BaPd2SnSb (P21/m)

The starting structure is a calculated one from the Open Quantum Materials Database.

How was it computed?
r2SCAN: meta-GGA DFT (our DFT code), gave the structure
HSE06: hybrid DFT (our DFT code), at the r2SCAN geometry
PBEsol: plane-wave DFT (our DFT code), relaxed for itself
PET-OMat-S: machine-learned potential, relaxed for itself

Computing times, on virtual CPUs of a shared AMD EPYC server
Method | k-points | One run
r2SCAN (our DFT code) | 6×6×3 | 90 s on 1 CPU
r2SCAN (VASP) | 6×6×3 | not given
PBEsol (our DFT code) | 6×6×3 | 61 s on 1 CPU
r2SCAN+SOC (our DFT code) | 6×6×3 | 60 s on 4 CPUs
HSE06 (our DFT code) | 6×6×3 | 56 s on 6 CPUs
HISS (our DFT code) | 6×6×3 | 60 s on 6 CPUs
PET-OMat-S | n/a | under 1 s on 1 CPU
PBEsol+DMFT (w2dynamics) | 8×8×4 | not given
One run is the wall time to compute the 10-atom cell from scratch, at fixed geometry with those k-points, plus any analysis of its bands, orbitals and charges, which differs between methods. DMFT's k-points and times are for primitive cells, which can have fewer atoms, and one run covers its bands and all the iterations of its loop.

HSE06 tends to make a metal's bands too wide and its moments too large, so a GGA is often nearer to measurement. The density of states is a broadened average over interpolated bands, and can be 20% or more from the value at the Fermi level itself.

Where are the atoms?
The crystal is monoclinic (P21/m). Its primitive cell in extended XYZ format, in Å:
10
Lattice="4.724 0 0.0043 0 4.706 0 -0.1451 0 10.9532" pbc="T T T"
Pd 1.108 3.529 6.873
Pd 3.471 1.176 4.084
Pd 3.696 3.529 0.012
Pd 0.883 1.176 10.945
Sn 3.474 3.529 5.481
Sn 1.105 1.176 5.477
Sb 1.146 3.529 9.613
Sb 3.433 1.176 1.344
Ba 1.123 3.529 2.66
Ba 3.456 1.176 8.298

What does the calculation predict?
Property | Method and value
Formation energy (eV/atom) | r2SCAN gives −0.839, PBEsol gives −0.813, PET-OMat-S gives −0.765
Volume per atom (Å³) | r2SCAN gives 24.35, PBEsol gives 23.56, PET-OMat-S gives 24.97
Bulk modulus (GPa) | PBEsol gives 82, PET-OMat-S gives 67
Density of states at E_F (states/eV per atom) | r2SCAN gives 0.44, HSE06 gives 0.37, PBEsol gives 0.47
Shear modulus (GPa) | PBEsol gives 24, PET-OMat-S gives 23
Debye temperature from elasticity (K) | PBEsol gives 200, PET-OMat-S gives 195

It has no band gap in r2SCAN. It has none in HSE06 or HISS either. With 8×8×4 k-points in place of 6×6×3, r2SCAN gives a density of states at E_F of 0.49 states/eV per atom. Dynamical mean-field theory (PBEsol+DMFT in w2dynamics; U = 5.1 eV and J = 0.7 eV on Pd d; a static U of 2 eV on Sb p) describes the paramagnet at 600 K. Such results depend on U and J, and some true Mott insulators stay metals. The paramagnet is a Fermi liquid. It has a mass enhancement of 1.0 and no large unscreened d moment.

What is known of its stability?
At 0 K, PBEsol finds no imaginary vibration at the zone centre.